Relaxed structures: HfZr2SiC4

In HfZr2SiC4, every Si atom was replaced by Ge or Sn. Each began in the structure of HfZr2SiC4, and the atoms and the lattice relaxed within its symmetry.

HfZr2SiC4 (P3m1), relaxed in r2SCAN:
{"group": "P3m1", "cell": {"a": 3.461, "c": 11.436}, "sites": [["C", "1a", 0, 0, 0.7344], ["C", "1b", "1/3", "2/3", 0.5193], ["C", "1b", "1/3", "2/3", 0.9927], ["C", "1c", "2/3", "1/3", 0.2577], ["Hf", "1a", 0, 0, 0.9273], ["Si", "1b", "1/3", "2/3", 0.6846], ["Zr", "1b", "1/3", "2/3", 0.1864], ["Zr", "1c", "2/3", "1/3", 0.4496]]}

HfZr2GeC4 (P3m1), relaxed in PBEsol:
{"group": "P3m1", "cell": {"a": 3.479, "c": 11.464}, "sites": [["C", "1a", 0, 0, 0.741], ["C", "1b", "1/3", "2/3", 0.5113], ["C", "1b", "1/3", "2/3", 0.9945], ["C", "1c", "2/3", "1/3", 0.2549], ["Ge", "1b", "1/3", "2/3", 0.6864], ["Hf", "1a", 0, 0, 0.9325], ["Zr", "1b", "1/3", "2/3", 0.1866], ["Zr", "1c", "2/3", "1/3", 0.4448]]}

HfZr2SnC4 (P3m1), relaxed in PBEsol:
{"group": "P3m1", "cell": {"a": 3.587, "c": 11.441}, "sites": [["C", "1a", 0, 0, 0.7521], ["C", "1b", "1/3", "2/3", 0.494], ["C", "1b", "1/3", "2/3", 0.9975], ["C", "1c", "2/3", "1/3", 0.2494], ["Hf", "1a", 0, 0, 0.9421], ["Sn", "1b", "1/3", "2/3", 0.6883], ["Zr", "1b", "1/3", "2/3", 0.19], ["Zr", "1c", "2/3", "1/3", 0.4386]]}

HfZr2GeC4 (P3m1), held on the lattice of HfZr2SiC4, relaxed in r2SCAN:
{"group": "P3m1", "cell": {"a": 3.461, "c": 11.436}, "sites": [["C", "1a", 0, 0, 0.74], ["C", "1b", "1/3", "2/3", 0.5126], ["C", "1b", "1/3", "2/3", 0.9942], ["C", "1c", "2/3", "1/3", 0.2554], ["Ge", "1b", "1/3", "2/3", 0.6861], ["Hf", "1a", 0, 0, 0.9312], ["Zr", "1b", "1/3", "2/3", 0.1866], ["Zr", "1c", "2/3", "1/3", 0.4458]]}

HfZr2GeC4 (P3m1), held on the lattice of HfZr2SiC4, relaxed in PBEsol:
{"group": "P3m1", "cell": {"a": 3.433, "c": 11.397}, "sites": [["C", "1a", 0, 0, 0.7403], ["C", "1b", "1/3", "2/3", 0.5128], ["C", "1b", "1/3", "2/3", 0.9945], ["C", "1c", "2/3", "1/3", 0.2553], ["Ge", "1b", "1/3", "2/3", 0.6871], ["Hf", "1a", 0, 0, 0.9313], ["Zr", "1b", "1/3", "2/3", 0.1858], ["Zr", "1c", "2/3", "1/3", 0.4448]]}
